Relaxed structures: TiSnS2Se2

In TiSnS2Se2, one S atom in 8 (next to 3 Sn) was replaced by Cl or As. All runs used one cell of 24 atoms, in which the atoms and the lattice relaxed.

Cl substituting for S (next to 3 Sn) in TiSnS2Se2 (P3m1), 1 in 8, spin-polarized, relaxed in r2SCAN+D3(BJ) (VASP):
{"group": "P3m1", "cell": {"a": 7.271, "c": 12.041}, "sites": [["Cl", "1a", 0, 0, 0.0163], ["S", "1b", "1/3", "2/3", 0.2554], ["S", "3d", 0.3337, 0.1669, 0.2564], ["S", "3d", 0.5022, 0.0044, 0.0102], ["Se", "1a", 0, 0, 0.4881], ["Se", "1c", "2/3", "1/3", 0.7398], ["Se", "3d", 0.0013, 0.5007, 0.4881], ["Se", "3d", 0.1664, 0.3328, 0.753], ["Sn", "1b", "1/3", "2/3", 0.8912], ["Sn", "3d", 0.3471, 0.1735, 0.8804], ["Ti", "1c", "2/3", "1/3", 0.3627], ["Ti", "3d", 0.1663, 0.3327, 0.3607]]}

Cl substituting for S (next to 3 Sn) in TiSnS2Se2 (P3m1), 1 in 8, spin-polarized, relaxed in rev-vdW-DF2 (VASP):
{"group": "P3m1", "cell": {"a": 7.29, "c": 11.998}, "sites": [["Cl", "1a", 0, 0, 0.0195], ["S", "1b", "1/3", "2/3", 0.2548], ["S", "3d", 0.3348, 0.1674, 0.2561], ["S", "3d", 0.5021, 0.0043, 0.0131], ["Se", "1a", 0, 0, 0.4896], ["Se", "1c", "2/3", "1/3", 0.7362], ["Se", "3d", 0.0019, 0.5009, 0.4902], ["Se", "3d", 0.1667, 0.3333, 0.7493], ["Sn", "1b", "1/3", "2/3", 0.8911], ["Sn", "3d", 0.347, 0.1735, 0.88], ["Ti", "1c", "2/3", "1/3", 0.3631], ["Ti", "3d", 0.1661, 0.3323, 0.3598]]}

As substituting for S (next to 3 Sn) in TiSnS2Se2 (P3m1), 1 in 8, spin-polarized, relaxed in r2SCAN+D3(BJ) (VASP):
{"group": "P3m1", "cell": {"a": 7.238, "c": 12.135}, "sites": [["As", "1a", 0, 0, 0.026], ["S", "1b", "1/3", "2/3", 0.2566], ["S", "3d", 0.0009, 0.5004, 0.0079], ["S", "3d", 0.3319, 0.166, 0.2564], ["Se", "1a", 0, 0, 0.4876], ["Se", "1c", "2/3", "1/3", 0.7533], ["Se", "3d", 0.1691, 0.3383, 0.7464], ["Se", "3d", 0.5008, 0.0015, 0.487], ["Sn", "1b", "1/3", "2/3", 0.8859], ["Sn", "3d", 0.3281, 0.164, 0.8855], ["Ti", "1c", "2/3", "1/3", 0.3566], ["Ti", "3d", 0.1675, 0.3351, 0.3615]]}

As substituting for S (next to 3 Sn) in TiSnS2Se2 (P3m1), 1 in 8, spin-polarized, relaxed in rev-vdW-DF2 (VASP):
{"group": "P3m1", "cell": {"a": 7.251, "c": 12.061}, "sites": [["As", "1a", 0, 0, 0.0298], ["S", "1b", "1/3", "2/3", 0.2551], ["S", "3d", 0.0013, 0.5007, 0.0121], ["S", "3d", 0.3306, 0.1653, 0.2543], ["Se", "1a", 0, 0, 0.4895], ["Se", "1c", "2/3", "1/3", 0.7511], ["Se", "3d", 0.1703, 0.3406, 0.7426], ["Se", "3d", 0.5014, 0.0027, 0.4884], ["Sn", "1b", "1/3", "2/3", 0.8879], ["Sn", "3d", 0.3274, 0.1637, 0.8864], ["Ti", "1c", "2/3", "1/3", 0.353], ["Ti", "3d", 0.1681, 0.3362, 0.3607]]}
